Crystal record: In2BiSe (R-3m)

This crystal was modelled from In2BiTe (R-3m) by replacing Te by Se.

How was it computed?
The geometry is from r2SCAN (VASP, 450 eV cutoff) under symmetry constraints. Values from the hybrid HSE06 (VASP), PBEsol (VASP) and the machine-learned potential MACE-MPA-0 follow a separate relaxation.

Computing times, on virtual CPUs of a shared Intel Xeon server
Method | k-points | One run
r2SCAN (VASP) | 9×9×9 | 3.8 min on 1 CPU
PBEsol (VASP) | 9×9×9 | 80 s on 1 CPU
r2SCAN+D4 (VASP) | 9×9×9 | 3.2 min on 2 CPUs
rMS-RPBEl (VASP) | 9×9×9 | 2.7 min on 2 CPUs
HSEsol (VASP) | 8×8×8 | 15 min on 16 CPUs
HSE06 (VASP) | 8×8×8 | 26 min on 16 CPUs
MACE-MPA-0 | n/a | under 1 s on 1 CPU
One run is the wall time to compute the 4-atom cell from scratch, at fixed geometry with those k-points, plus any analysis of its bands, orbitals and charges, which differs between methods. HSEsol (VASP) takes its exact exchange from every second k-point along each axis. HSE06 (VASP) takes its exact exchange from every second k-point along each axis.

r2SCAN: This metal's shear constants change too much with the k-mesh or smearing to give. The Fermi velocity is from interpolated bands, which at times puts it 10 to 20% too low. HSE06 tends to make a metal's bands too wide and its moments too large, so a GGA is often nearer to measurement. The density of states is a broadened average over interpolated bands, and can be 20% or more from the value at the Fermi level itself.

Where are the atoms?
The crystal is trigonal, R-3m (No. 166, hexagonal axes), with a = 4.240 Å, c = 21.498 Å. Its sites are In 6c (0, 0, 0.2457); Se 3b (0, 0, 1/2); Bi 3a (0, 0, 0).

What does the calculation predict?
Property | r2SCAN | HSE06 | PBEsol | MACE-MPA-0
Formation energy (eV/atom) | −0.234 | −0.187 | −0.168 | −0.180
Volume per atom (Å³) | 27.89 | 27.57 | 27.10 | 28.48
Bulk modulus (GPa) | 51 | n/a | 53 | 38
Density of states at E_F (states/eV per atom) | 0.36 | 0.31 | 0.40 | n/a
Highest phonon at Γ (cm⁻¹) | n/a | n/a | 117 | 102
Mean Fermi velocity (10⁵ m/s) | 9.5 | 11.2 | 9.0 | n/a

It has no band gap in r2SCAN, and the states at the Fermi level are mainly Bi p and In s. It has none in HSEsol or HSE06 either. With 12×12×12 k-points in place of 9×9×9, r2SCAN gives a density of states at E_F of 0.39 states/eV per atom.

What is known of its stability?
At 0 K, PBEsol finds no imaginary vibration at the zone centre, though MACE-MPA-0 finds a vibration that is very soft or unstable.